Relaxed structures: Cu3Al

In Cu3Al, every Al atom was replaced by Ag, In or Pt. Each began in the structure of Cu3Al, and the atoms and the lattice relaxed within its symmetry.

Cu3Al (Pm-3m), relaxed in LDA (VASP):
{"group": "Pm-3m", "cell": {"a": 3.598}, "sites": [["Al", "1b", 0.5, 0.5, 0.5], ["Cu", "3d", 0, 0, 0.5]]}

Cu3Al (Pm-3m), relaxed in OFR2 (VASP):
{"group": "Pm-3m", "cell": {"a": 3.631}, "sites": [["Al", "1b", 0.5, 0.5, 0.5], ["Cu", "3d", 0, 0, 0.5]]}

Cu3Al (Pm-3m), relaxed in MS2 (GPAW):
{"group": "Pm-3m", "cell": {"a": 3.635}, "sites": [["Al", "1b", 0.5, 0.5, 0.5], ["Cu", "3d", 0, 0, 0.5]]}

Cu3Ag (Pm-3m), relaxed in MS2 (GPAW):
{"group": "Pm-3m", "cell": {"a": 3.707}, "sites": [["Ag", "1b", 0.5, 0.5, 0.5], ["Cu", "3d", 0, 0, 0.5]]}

Cu3In (Pm-3m), relaxed in OFR2 (VASP):
{"group": "Pm-3m", "cell": {"a": 3.792}, "sites": [["Cu", "3d", 0, 0, 0.5], ["In", "1b", 0.5, 0.5, 0.5]]}

Cu3In (Pm-3m), relaxed in MS2 (GPAW):
{"group": "Pm-3m", "cell": {"a": 3.787}, "sites": [["Cu", "3d", 0, 0, 0.5], ["In", "1b", 0.5, 0.5, 0.5]]}

Cu3In (Pm-3m), relaxed in HSE06 (our DFT code):
{"group": "Pm-3m", "cell": {"a": 3.853}, "sites": [["Cu", "3d", 0, 0, 0.5], ["In", "1b", 0.5, 0.5, 0.5]]}

Cu3In (Pm-3m), relaxed in LDA (SIESTA):
{"group": "Pm-3m", "cell": {"a": 3.758}, "sites": [["Cu", "3d", 0, 0, 0.5], ["In", "1b", 0.5, 0.5, 0.5]]}

Cu3Pt (Pm-3m), relaxed in OFR2 (VASP):
{"group": "Pm-3m", "cell": {"a": 3.671}, "sites": [["Cu", "3d", 0, 0, 0.5], ["Pt", "1b", 0.5, 0.5, 0.5]]}

Cu3In (Pm-3m), held on the lattice of Cu3Al, relaxed in r2SCAN (our DFT code):
{"group": "Pm-3m", "cell": {"a": 3.643}, "sites": [["Cu", "3d", 0, 0, 0.5], ["In", "1b", 0.5, 0.5, 0.5]]}

Cu3In (Pm-3m), held on the lattice of Cu3Al, relaxed in PBEsol (our DFT code):
{"group": "Pm-3m", "cell": {"a": 3.633}, "sites": [["Cu", "3d", 0, 0, 0.5], ["In", "1b", 0.5, 0.5, 0.5]]}

Cu3In (Pm-3m), held on the lattice of Cu3Al, relaxed in OFR2 (VASP):
{"group": "Pm-3m", "cell": {"a": 3.631}, "sites": [["Cu", "3d", 0, 0, 0.5], ["In", "1b", 0.5, 0.5, 0.5]]}

Cu3In (Pm-3m), held on the lattice of Cu3Al, relaxed in MS2 (GPAW):
{"group": "Pm-3m", "cell": {"a": 3.635}, "sites": [["Cu", "3d", 0, 0, 0.5], ["In", "1b", 0.5, 0.5, 0.5]]}

Cu3In (Pm-3m), held on the lattice of Cu3Al, relaxed in HSE06 (our DFT code):
{"group": "Pm-3m", "cell": {"a": 3.682}, "sites": [["Cu", "3d", 0, 0, 0.5], ["In", "1b", 0.5, 0.5, 0.5]]}

Cu3In (Pm-3m), held on the lattice of Cu3Al, relaxed in LDA (SIESTA):
{"group": "Pm-3m", "cell": {"a": 3.59}, "sites": [["Cu", "3d", 0, 0, 0.5], ["In", "1b", 0.5, 0.5, 0.5]]}
